Relaxed structures: Zr2Si

In Zr2Si, one Zr atom in 16 was replaced by Co, Ba or Ir. All runs used one cell of 24 atoms, in which the atoms and the lattice relaxed.

Co substituting for Zr in Zr2Si (I4/mcm), 1 in 16, spin-polarized, relaxed in r2SCAN:
{"group": "Imm2", "cell": {"a": 9.218, "b": 10.591, "c": 9.324}, "sites": [["Co", "2a", 0, 0, 0.8284], ["Si", "8e", 0.2442, 0.1224, 0.7516], ["Si", "8e", 0.2479, 0.1238, 0.25], ["Zr", "2a", 0, 0, 0.1458], ["Zr", "2b", 0, 0.5, 0.1625], ["Zr", "2b", 0, 0.5, 0.8432], ["Zr", "4c", 0.1583, 0, 0.4995], ["Zr", "4c", 0.1608, 0.5, 0.5004], ["Zr", "4d", 0, 0.2489, 0.6604], ["Zr", "4d", 0, 0.2509, 0.345], ["Zr", "8e", 0.1587, 0.252, 0.0007]]}

Co substituting for Zr in Zr2Si (I4/mcm), 1 in 16, spin-polarized, relaxed in PBEsol:
{"group": "Imm2", "cell": {"a": 9.058, "b": 10.546, "c": 9.223}, "sites": [["Co", "2a", 0, 0, 0.8243], ["Si", "8e", 0.24, 0.1206, 0.7527], ["Si", "8e", 0.2471, 0.1234, 0.2503], ["Zr", "2a", 0, 0, 0.1411], ["Zr", "2b", 0, 0.5, 0.164], ["Zr", "2b", 0, 0.5, 0.8433], ["Zr", "4c", 0.1569, 0, 0.4992], ["Zr", "4c", 0.1624, 0.5, 0.5005], ["Zr", "4d", 0, 0.2511, 0.6591], ["Zr", "4d", 0, 0.2536, 0.3452], ["Zr", "8e", 0.1586, 0.2531, 0.0018]]}

Co substituting for Zr in Zr2Si (I4/mcm), 1 in 16, spin-polarized, relaxed in r2SCAN+rVV10:
{"group": "Imm2", "cell": {"a": 9.19, "b": 10.568, "c": 9.302}, "sites": [["Co", "2a", 0, 0, 0.8284], ["Si", "8e", 0.244, 0.1223, 0.7517], ["Si", "8e", 0.2479, 0.1239, 0.2501], ["Zr", "2a", 0, 0, 0.1454], ["Zr", "2b", 0, 0.5, 0.1625], ["Zr", "2b", 0, 0.5, 0.8433], ["Zr", "4c", 0.1581, 0, 0.4995], ["Zr", "4c", 0.1608, 0.5, 0.5005], ["Zr", "4d", 0, 0.249, 0.66], ["Zr", "4d", 0, 0.2511, 0.3453], ["Zr", "8e", 0.1584, 0.252, 0.0007]]}

Ba substituting for Zr in Zr2Si (I4/mcm), 1 in 16, relaxed in r2SCAN:
{"group": "Imm2", "cell": {"a": 9.605, "b": 10.691, "c": 9.347}, "sites": [["Ba", "2a", 0, 0, 0.6274], ["Si", "8e", 0.2394, 0.3707, 0.2537], ["Si", "8e", 0.2499, 0.3756, 0.7538], ["Zr", "2a", 0, 0, 0.3243], ["Zr", "2b", 0, 0.5, 0.3444], ["Zr", "2b", 0, 0.5, 0.6611], ["Zr", "4c", 0.1501, 0.5, 0.0001], ["Zr", "4c", 0.1592, 0, 0.003], ["Zr", "4d", 0, 0.2463, 0.1603], ["Zr", "4d", 0, 0.2501, 0.8405], ["Zr", "8e", 0.1614, 0.2539, 0.5013]]}

Ba substituting for Zr in Zr2Si (I4/mcm), 1 in 16, relaxed in PBEsol:
{"group": "Imm2", "cell": {"a": 9.47, "b": 10.609, "c": 9.251}, "sites": [["Ba", "2a", 0, 0, 0.6267], ["Si", "8e", 0.2398, 0.3717, 0.2542], ["Si", "8e", 0.2497, 0.3756, 0.7532], ["Zr", "2a", 0, 0, 0.3245], ["Zr", "2b", 0, 0.5, 0.3452], ["Zr", "2b", 0, 0.5, 0.6611], ["Zr", "4c", 0.1504, 0.5, 0.9999], ["Zr", "4c", 0.1594, 0, 0.0028], ["Zr", "4d", 0, 0.2468, 0.1598], ["Zr", "4d", 0, 0.2501, 0.8408], ["Zr", "8e", 0.1612, 0.2529, 0.5016]]}

Ba substituting for Zr in Zr2Si (I4/mcm), 1 in 16, relaxed in r2SCAN+rVV10:
{"group": "Imm2", "cell": {"a": 9.578, "b": 10.659, "c": 9.326}, "sites": [["Ba", "2a", 0, 0, 0.6266], ["Si", "8e", 0.2396, 0.371, 0.2538], ["Si", "8e", 0.2498, 0.3756, 0.7537], ["Zr", "2a", 0, 0, 0.3243], ["Zr", "2b", 0, 0.5, 0.3448], ["Zr", "2b", 0, 0.5, 0.661], ["Zr", "4c", 0.1499, 0.5, 0.0001], ["Zr", "4c", 0.159, 0, 0.003], ["Zr", "4d", 0, 0.2465, 0.1601], ["Zr", "4d", 0, 0.2498, 0.8405], ["Zr", "8e", 0.1612, 0.2535, 0.5014]]}

Ir substituting for Zr in Zr2Si (I4/mcm), 1 in 16, relaxed in r2SCAN:
{"group": "Imm2", "cell": {"a": 9.146, "b": 10.622, "c": 9.324}, "sites": [["Ir", "2a", 0, 0, 0.8314], ["Si", "8e", 0.2408, 0.1203, 0.7515], ["Si", "8e", 0.2475, 0.123, 0.2501], ["Zr", "2a", 0, 0, 0.1439], ["Zr", "2b", 0, 0.5, 0.1635], ["Zr", "2b", 0, 0.5, 0.8433], ["Zr", "4c", 0.1577, 0, 0.4985], ["Zr", "4c", 0.1635, 0.5, 0.4997], ["Zr", "4d", 0, 0.2515, 0.6594], ["Zr", "4d", 0, 0.254, 0.3456], ["Zr", "8e", 0.1593, 0.2534, 0.0012]]}

Ir substituting for Zr in Zr2Si (I4/mcm), 1 in 16, relaxed in PBEsol:
{"group": "Imm2", "cell": {"a": 9.048, "b": 10.551, "c": 9.232}, "sites": [["Ir", "2a", 0, 0, 0.8311], ["Si", "8e", 0.2413, 0.1211, 0.7512], ["Si", "8e", 0.2473, 0.1234, 0.2506], ["Zr", "2a", 0, 0, 0.1429], ["Zr", "2b", 0, 0.5, 0.1637], ["Zr", "2b", 0, 0.5, 0.8429], ["Zr", "4c", 0.1572, 0, 0.4989], ["Zr", "4c", 0.1639, 0.5, 0.4998], ["Zr", "4d", 0, 0.252, 0.6589], ["Zr", "4d", 0, 0.2545, 0.346], ["Zr", "8e", 0.1588, 0.2527, 0.0013]]}

Ir substituting for Zr in Zr2Si (I4/mcm), 1 in 16, relaxed in r2SCAN+rVV10:
{"group": "Imm2", "cell": {"a": 9.122, "b": 10.597, "c": 9.301}, "sites": [["Ir", "2a", 0, 0, 0.8317], ["Si", "8e", 0.2409, 0.1205, 0.7514], ["Si", "8e", 0.2475, 0.1231, 0.2502], ["Zr", "2a", 0, 0, 0.144], ["Zr", "2b", 0, 0.5, 0.1634], ["Zr", "2b", 0, 0.5, 0.8434], ["Zr", "4c", 0.1575, 0, 0.4986], ["Zr", "4c", 0.1635, 0.5, 0.4997], ["Zr", "4d", 0, 0.2516, 0.6591], ["Zr", "4d", 0, 0.2541, 0.3458], ["Zr", "8e", 0.159, 0.2532, 0.0012]]}
